Relaxed structures: CaGa4O7

In CaGa4O7, a fraction x of the Ga atoms was replaced by Al. Every composition used one cell of 24 atoms with 8 of these sites, and the atoms and the lattice relaxed.

CaAlGa3O7 (P1), relaxed in r2SCAN:
24
Lattice="6.517 -4.5205 -0.0028 6.5263 4.534 0.0096 -1.4582 0.0059 5.3806" pbc="T T T"
O 1.318 -0.602 0.481
O 8.909 0.606 0.457
O 7.843 -2.252 0.711
Ga 10.685 0.805 1.033
Ga 7.729 -0.558 1.316
Ca 6.11 2.677 1.338
Al 4.578 -0.553 1.366
O 6.112 0.306 1.369
Ga 1.649 0.764 1.677
O 4.556 -2.195 1.911
O 3.421 0.489 2.238
O 10.939 -0.533 2.284
O 8.238 -0.547 3.134
O 0.647 0.614 3.195
O 7.111 2.27 3.394
Al 9.93 -0.746 3.708
Ca 5.406 -2.682 4.029
Ga 7.03 0.577 4.009
O 5.437 -0.327 4.073
Ga 3.843 0.581 4.069
Ga 0.91 -0.776 4.376
O 3.756 2.301 4.586
O 10.198 0.543 4.883
O 2.666 -0.528 5.01

CaAlGa3O7 (P1), relaxed in PBEsol:
24
Lattice="6.5179 -4.5257 -0.0047 6.5267 4.5385 0.0067 -1.4603 0.0054 5.3762" pbc="T T T"
O 8.911 0.612 0.442
O 1.307 -0.613 0.496
O 7.834 -2.263 0.696
Ga 10.694 0.803 1.018
Ga 7.731 -0.562 1.296
Ca 6.112 2.678 1.335
Al 4.581 -0.556 1.387
O 6.116 0.32 1.358
Ga 1.641 0.764 1.686
O 4.563 -2.209 1.921
O 3.418 0.498 2.248
O 10.949 -0.55 2.259
O 8.238 -0.554 3.118
O 0.635 0.625 3.208
O 7.102 2.28 3.377
Al 9.937 -0.748 3.691
Ca 5.405 -2.684 4.023
Ga 7.028 0.58 3.986
O 5.435 -0.341 4.052
Ga 3.841 0.584 4.086
Ga 0.902 -0.777 4.383
O 3.764 2.311 4.595
O 10.208 0.557 4.858
O 2.663 -0.536 5.019

CaAl2Ga2O7 (P-1), relaxed in r2SCAN:
{"group": "P-1", "cell": {"a": 5.531, "b": 7.875, "c": 7.91, "alpha": 69.48, "beta": 77.54, "gamma": 77.23}, "sites": [["Al", "2i", 0.2533, 0.5611, 0.6825], ["Al", "2i", 0.3096, 0.9199, 0.7546], ["Ca", "2i", 0.2482, 0.8011, 0.204], ["Ga", "2i", 0.191, 0.249, 0.0713], ["Ga", "2i", 0.2446, 0.3176, 0.4425], ["O", "2i", 0.0735, 0.3721, 0.2456], ["O", "2i", 0.0902, 0.8269, 0.9451], ["O", "2i", 0.146, 0.1278, 0.6333], ["O", "2i", 0.2479, 0.5384, 0.4703], ["O", "2i", 0.361, 0.37, 0.8546], ["O", "2i", 0.412, 0.7493, 0.6408], ["O", "2i", 0.4234, 0.0541, 0.1773]]}

CaAl2Ga2O7 (P-1), relaxed in PBEsol:
{"group": "P-1", "cell": {"a": 5.527, "b": 7.882, "c": 7.916, "alpha": 69.55, "beta": 77.4, "gamma": 77.14}, "sites": [["Al", "2i", 0.2587, 0.56, 0.6817], ["Al", "2i", 0.3117, 0.9203, 0.7549], ["Ca", "2i", 0.2484, 0.8012, 0.2035], ["Ga", "2i", 0.1889, 0.2485, 0.0711], ["Ga", "2i", 0.2399, 0.3175, 0.4431], ["O", "2i", 0.0701, 0.3726, 0.2454], ["O", "2i", 0.0933, 0.826, 0.947], ["O", "2i", 0.1432, 0.128, 0.6355], ["O", "2i", 0.2492, 0.5396, 0.4679], ["O", "2i", 0.3636, 0.3679, 0.855], ["O", "2i", 0.4151, 0.7499, 0.6399], ["O", "2i", 0.42, 0.0522, 0.1781]]}
